Relaxed structures: In3Al2As2Sb3

In In3Al2As2Sb3, every Sb atom was replaced by P or Bi. Each began in the structure of In3Al2As2Sb3, and the atoms and the lattice relaxed within its symmetry.

In3Al2As2Sb3 (Imm2), relaxed in r2SCAN (our DFT code):
{"group": "Imm2", "cell": {"a": 4.388, "b": 4.406, "c": 31.1}, "sites": [["Al", "2b", 0, 0.5, 0.0021], ["Al", "2b", 0, 0.5, 0.4038], ["As", "2a", 0, 0, 0.5432], ["As", "2a", 0, 0, 0.7511], ["In", "2b", 0, 0.5, 0.2026], ["In", "2b", 0, 0.5, 0.5921], ["In", "2b", 0, 0.5, 0.7993], ["Sb", "2a", 0, 0, 0.1474], ["Sb", "2a", 0, 0, 0.3553], ["Sb", "2a", 0, 0, 0.9532]]}

In3Al2As2Sb3 (Imm2), relaxed in PBEsol (our DFT code):
{"group": "Imm2", "cell": {"a": 4.376, "b": 4.392, "c": 30.919}, "sites": [["Al", "2b", 0, 0.5, 0.0022], ["Al", "2b", 0, 0.5, 0.4038], ["As", "2a", 0, 0, 0.5433], ["As", "2a", 0, 0, 0.7511], ["In", "2b", 0, 0.5, 0.2025], ["In", "2b", 0, 0.5, 0.5921], ["In", "2b", 0, 0.5, 0.7993], ["Sb", "2a", 0, 0, 0.1474], ["Sb", "2a", 0, 0, 0.3551], ["Sb", "2a", 0, 0, 0.9532]]}

In3Al2As2Sb3 (Imm2), relaxed in vdW-DF3-opt1 (Quantum ESPRESSO):
{"group": "Imm2", "cell": {"a": 4.384, "b": 4.403, "c": 31.029}, "sites": [["Al", "2a", 0, 0, 0.0019], ["Al", "2a", 0, 0, 0.4038], ["As", "2b", 0, 0.5, 0.5431], ["As", "2b", 0, 0.5, 0.7512], ["In", "2a", 0, 0, 0.2025], ["In", "2a", 0, 0, 0.5921], ["In", "2a", 0, 0, 0.7995], ["Sb", "2b", 0, 0.5, 0.1474], ["Sb", "2b", 0, 0.5, 0.3554], ["Sb", "2b", 0, 0.5, 0.9532]]}

In3Al2As2Sb3 (Imm2), relaxed in r2SCAN+D3(BJ) (VASP):
{"group": "Imm2", "cell": {"a": 4.368, "b": 4.387, "c": 30.951}, "sites": [["Al", "2a", 0, 0, 0.0022], ["Al", "2a", 0, 0, 0.4038], ["As", "2b", 0, 0.5, 0.5431], ["As", "2b", 0, 0.5, 0.7511], ["In", "2a", 0, 0, 0.2025], ["In", "2a", 0, 0, 0.592], ["In", "2a", 0, 0, 0.7993], ["Sb", "2b", 0, 0.5, 0.1474], ["Sb", "2b", 0, 0.5, 0.3552], ["Sb", "2b", 0, 0.5, 0.9533]]}

In3Al2As2Sb3 (Imm2), relaxed in LDA (CP2K):
{"group": "Imm2", "cell": {"a": 4.342, "b": 4.356, "c": 30.671}, "sites": [["Al", "2a", 0, 0, 0.002], ["Al", "2a", 0, 0, 0.4038], ["As", "2b", 0, 0.5, 0.5432], ["As", "2b", 0, 0.5, 0.7511], ["In", "2a", 0, 0, 0.2025], ["In", "2a", 0, 0, 0.5922], ["In", "2a", 0, 0, 0.7994], ["Sb", "2b", 0, 0.5, 0.1475], ["Sb", "2b", 0, 0.5, 0.3552], ["Sb", "2b", 0, 0.5, 0.9531]]}

In3Al2As2P3 (Imm2), relaxed in r2SCAN (our DFT code):
{"group": "Imm2", "cell": {"a": 4.1, "b": 4.11, "c": 29.094}, "sites": [["Al", "2a", 0, 0, 0.0071], ["Al", "2a", 0, 0, 0.5956], ["As", "2b", 0, 0.5, 0.7463], ["As", "2b", 0, 0.5, 0.9604], ["In", "2a", 0, 0, 0.1912], ["In", "2a", 0, 0, 0.4047], ["In", "2a", 0, 0, 0.8012], ["P", "2b", 0, 0.5, 0.139], ["P", "2b", 0, 0.5, 0.3531], ["P", "2b", 0, 0.5, 0.5515]]}

In3Al2As2P3 (Imm2), relaxed in PBEsol (our DFT code):
{"group": "Imm2", "cell": {"a": 4.092, "b": 4.102, "c": 28.932}, "sites": [["Al", "2b", 0, 0.5, 0.0072], ["Al", "2b", 0, 0.5, 0.5956], ["As", "2a", 0, 0, 0.7463], ["As", "2a", 0, 0, 0.9602], ["In", "2b", 0, 0.5, 0.1911], ["In", "2b", 0, 0.5, 0.4046], ["In", "2b", 0, 0.5, 0.8013], ["P", "2a", 0, 0, 0.1391], ["P", "2a", 0, 0, 0.353], ["P", "2a", 0, 0, 0.5516]]}

In3Al2As2P3 (Imm2), relaxed in vdW-DF3-opt1 (Quantum ESPRESSO):
{"group": "Imm2", "cell": {"a": 4.1, "b": 4.111, "c": 29.06}, "sites": [["Al", "2b", 0, 0.5, 0.0073], ["Al", "2b", 0, 0.5, 0.5956], ["As", "2a", 0, 0, 0.7462], ["As", "2a", 0, 0, 0.9604], ["In", "2b", 0, 0.5, 0.191], ["In", "2b", 0, 0.5, 0.4047], ["In", "2b", 0, 0.5, 0.8013], ["P", "2a", 0, 0, 0.1389], ["P", "2a", 0, 0, 0.3531], ["P", "2a", 0, 0, 0.5516]]}

In3Al2As2P3 (Imm2), relaxed in r2SCAN+D3(BJ) (VASP):
{"group": "Imm2", "cell": {"a": 4.08, "b": 4.091, "c": 28.942}, "sites": [["Al", "2b", 0, 0.5, 0.0072], ["Al", "2b", 0, 0.5, 0.5955], ["As", "2a", 0, 0, 0.7462], ["As", "2a", 0, 0, 0.9605], ["In", "2b", 0, 0.5, 0.191], ["In", "2b", 0, 0.5, 0.4048], ["In", "2b", 0, 0.5, 0.8013], ["P", "2a", 0, 0, 0.1388], ["P", "2a", 0, 0, 0.3532], ["P", "2a", 0, 0, 0.5515]]}

In3Al2As2P3 (Imm2), relaxed in LDA (CP2K):
{"group": "Imm2", "cell": {"a": 4.064, "b": 4.073, "c": 28.756}, "sites": [["Al", "2a", 0, 0, 0.0071], ["Al", "2a", 0, 0, 0.5957], ["As", "2b", 0, 0.5, 0.7463], ["As", "2b", 0, 0.5, 0.9603], ["In", "2a", 0, 0, 0.1912], ["In", "2a", 0, 0, 0.4046], ["In", "2a", 0, 0, 0.8013], ["P", "2b", 0, 0.5, 0.139], ["P", "2b", 0, 0.5, 0.353], ["P", "2b", 0, 0.5, 0.5516]]}

In3Al2As2Bi3 (Imm2), relaxed in PBEsol (our DFT code):
{"group": "Imm2", "cell": {"a": 4.445, "b": 4.479, "c": 31.567}, "sites": [["Al", "2b", 0, 0.5, 0.0043], ["Al", "2b", 0, 0.5, 0.4038], ["As", "2a", 0, 0, 0.5439], ["As", "2a", 0, 0, 0.7506], ["Bi", "2a", 0, 0, 0.1476], ["Bi", "2a", 0, 0, 0.3541], ["Bi", "2a", 0, 0, 0.9545], ["In", "2b", 0, 0.5, 0.2036], ["In", "2b", 0, 0.5, 0.5909], ["In", "2b", 0, 0.5, 0.7969]]}

In3Al2As2Bi3 (Imm2), relaxed in vdW-DF3-opt1 (Quantum ESPRESSO):
{"group": "Imm2", "cell": {"a": 4.455, "b": 4.49, "c": 31.681}, "sites": [["Al", "2a", 0, 0, 0.004], ["Al", "2a", 0, 0, 0.4038], ["As", "2b", 0, 0.5, 0.5437], ["As", "2b", 0, 0.5, 0.7507], ["Bi", "2b", 0, 0.5, 0.1475], ["Bi", "2b", 0, 0.5, 0.3543], ["Bi", "2b", 0, 0.5, 0.9543], ["In", "2a", 0, 0, 0.2035], ["In", "2a", 0, 0, 0.5909], ["In", "2a", 0, 0, 0.7972]]}

In3Al2As2Bi3 (Imm2), relaxed in r2SCAN+D3(BJ) (VASP):
{"group": "Imm2", "cell": {"a": 4.441, "b": 4.474, "c": 31.594}, "sites": [["Al", "2a", 0, 0, 0.0044], ["Al", "2a", 0, 0, 0.4038], ["As", "2b", 0, 0.5, 0.5438], ["As", "2b", 0, 0.5, 0.7506], ["Bi", "2b", 0, 0.5, 0.1475], ["Bi", "2b", 0, 0.5, 0.3541], ["Bi", "2b", 0, 0.5, 0.9544], ["In", "2a", 0, 0, 0.2036], ["In", "2a", 0, 0, 0.5909], ["In", "2a", 0, 0, 0.7969]]}

In3Al2As2Bi3 (Imm2), relaxed in LDA (CP2K):
{"group": "Imm2", "cell": {"a": 4.409, "b": 4.432, "c": 31.193}, "sites": [["Al", "2a", 0, 0, 0.0039], ["Al", "2a", 0, 0, 0.4037], ["As", "2b", 0, 0.5, 0.5438], ["As", "2b", 0, 0.5, 0.7507], ["Bi", "2b", 0, 0.5, 0.1475], ["Bi", "2b", 0, 0.5, 0.3542], ["Bi", "2b", 0, 0.5, 0.9541], ["In", "2a", 0, 0, 0.2034], ["In", "2a", 0, 0, 0.5912], ["In", "2a", 0, 0, 0.7974]]}

In3Al2As2Bi3 (Imm2), held on the lattice of In3Al2As2Sb3, relaxed in r2SCAN (our DFT code):
{"group": "Imm2", "cell": {"a": 4.388, "b": 4.406, "c": 31.099}, "sites": [["Al", "2a", 0, 0, 0.0042], ["Al", "2a", 0, 0, 0.4039], ["As", "2b", 0, 0.5, 0.5434], ["As", "2b", 0, 0.5, 0.7507], ["Bi", "2b", 0, 0.5, 0.1474], ["Bi", "2b", 0, 0.5, 0.3544], ["Bi", "2b", 0, 0.5, 0.9544], ["In", "2a", 0, 0, 0.2037], ["In", "2a", 0, 0, 0.5907], ["In", "2a", 0, 0, 0.7972]]}

In3Al2As2Bi3 (Imm2), held on the lattice of In3Al2As2Sb3, relaxed in PBEsol (our DFT code):
{"group": "Imm2", "cell": {"a": 4.376, "b": 4.392, "c": 30.919}, "sites": [["Al", "2b", 0, 0.5, 0.0045], ["Al", "2b", 0, 0.5, 0.4039], ["As", "2a", 0, 0, 0.5436], ["As", "2a", 0, 0, 0.7506], ["Bi", "2a", 0, 0, 0.1474], ["Bi", "2a", 0, 0, 0.3542], ["Bi", "2a", 0, 0, 0.9545], ["In", "2b", 0, 0.5, 0.2037], ["In", "2b", 0, 0.5, 0.5907], ["In", "2b", 0, 0.5, 0.797]]}

In3Al2As2Bi3 (Imm2), held on the lattice of In3Al2As2Sb3, relaxed in vdW-DF3-opt1 (Quantum ESPRESSO):
{"group": "Imm2", "cell": {"a": 4.384, "b": 4.403, "c": 31.029}, "sites": [["Al", "2a", 0, 0, 0.0041], ["Al", "2a", 0, 0, 0.404], ["As", "2b", 0, 0.5, 0.5434], ["As", "2b", 0, 0.5, 0.7507], ["Bi", "2b", 0, 0.5, 0.1474], ["Bi", "2b", 0, 0.5, 0.3544], ["Bi", "2b", 0, 0.5, 0.9543], ["In", "2a", 0, 0, 0.2036], ["In", "2a", 0, 0, 0.5907], ["In", "2a", 0, 0, 0.7973]]}

In3Al2As2Bi3 (Imm2), held on the lattice of In3Al2As2Sb3, relaxed in r2SCAN+D3(BJ) (VASP):
{"group": "Imm2", "cell": {"a": 4.368, "b": 4.387, "c": 30.951}, "sites": [["Al", "2a", 0, 0, 0.0046], ["Al", "2a", 0, 0, 0.404], ["As", "2b", 0, 0.5, 0.5434], ["As", "2b", 0, 0.5, 0.7506], ["Bi", "2b", 0, 0.5, 0.1474], ["Bi", "2b", 0, 0.5, 0.3542], ["Bi", "2b", 0, 0.5, 0.9545], ["In", "2a", 0, 0, 0.2038], ["In", "2a", 0, 0, 0.5906], ["In", "2a", 0, 0, 0.797]]}

In3Al2As2Bi3 (Imm2), held on the lattice of In3Al2As2Sb3, relaxed in LDA (CP2K):
{"group": "Imm2", "cell": {"a": 4.342, "b": 4.356, "c": 30.671}, "sites": [["Al", "2b", 0, 0.5, 0.004], ["Al", "2b", 0, 0.5, 0.4039], ["As", "2a", 0, 0, 0.5434], ["As", "2a", 0, 0, 0.7507], ["Bi", "2a", 0, 0, 0.1474], ["Bi", "2a", 0, 0, 0.3544], ["Bi", "2a", 0, 0, 0.9542], ["In", "2b", 0, 0.5, 0.2036], ["In", "2b", 0, 0.5, 0.591], ["In", "2b", 0, 0.5, 0.7975]]}
